Crystal record: ScTaAg (P4/nmm)

ScTaAg was derived from ZrTaAg (P4/nmm) by replacing Zr by Sc.

How was it computed?
Structure relaxed by r2SCAN in our DFT code. Relaxed separately: PBEsol (our DFT code).

Computing times, on virtual CPUs of a shared AMD EPYC server
Method | k-points | One run
r2SCAN (our DFT code) | 11×11×4 | 42 s on 1 CPU
PBEsol (our DFT code) | 11×11×4 | 29 s on 1 CPU
SCAN (VASP) | 11×11×4 | not given
TM (VASP) | 11×11×4 | not given
HSE06 (our DFT code) | 9×9×3 | 42 s on 4 CPUs
HISS (our DFT code) | 9×9×3 | 50 s on 4 CPUs
One run is the wall time to compute the 6-atom cell from scratch, at fixed geometry with those k-points, plus any analysis of its bands, orbitals and charges, which differs between methods.

The plasma energy is the unscreened one, from the bands' slopes on the Fermi surface, which was sampled on a fine grid of its own, and not on the k-mesh. It is not the plasmon's energy, which is shifted by transitions between bands. Among metals that have been measured, Drude fits to optical data mostly come within 10% of such values for simple and noble metals. They are up to about 40% lower for transition metals and their compounds, and lower still for strongly correlated ones. The mean over directions is a root mean square. Spin-orbit coupling can matter with Ta: in tests on metals with 5d elements, it lowered the plasma energy by 5% typically and 17% at most. The resistivity is only the part that phonons cause in a perfect, ordered crystal, by the Boltzmann equation with harmonic phonons and no thermal expansion. In tests, half of 74 compounds measured 1.1 to 2 times r2SCAN's value, or 1.2 to 2.1 times PBEsol's, in part from their defects. A quarter measured more, carbides often several times as much, and a few about a third less than was computed. Spin-orbit coupling is left out, and can matter with Ta: in tests with Ta, W, Re, Ir and Pt, leaving it out put the resistivity 4 to 36% low. The mean over directions is the inverse of the mean conductivity, and is near a polycrystal's value.

What does the calculation predict?
Property | Method and value
Formation energy (eV/atom) | r2SCAN gives −0.097, PBEsol gives −0.111
Volume per atom (Å³) | r2SCAN gives 19.33, PBEsol gives 18.65
Resistivity from phonons at 300 K (mean over directions), in μΩ cm | r2SCAN gives 22.1, PBEsol gives 24.9
Drude plasma energy (mean over directions), in eV | r2SCAN gives 3.55, PBEsol gives 3.71

It has no band gap in r2SCAN, and the states at the Fermi level are mainly Sc d and Ta d. It has none in HSE06 or HISS either.

What is known of its stability?
At 0 K, r2SCAN finds no imaginary vibration in a supercell of 192 atoms.

Where are the atoms?
The crystal is tetragonal (P4/nmm). Its primitive cell in extended XYZ format, in Å:
6
Lattice="3.5267 0 0 0 3.5267 0 0 0 9.3229" pbc="T T T"
Sc 1.763 0 2.25
Sc 0 1.763 7.073
Ag 1.763 0 8.553
Ag 0 1.763 0.77
Ta 1.763 0 5.252
Ta 0 1.763 4.071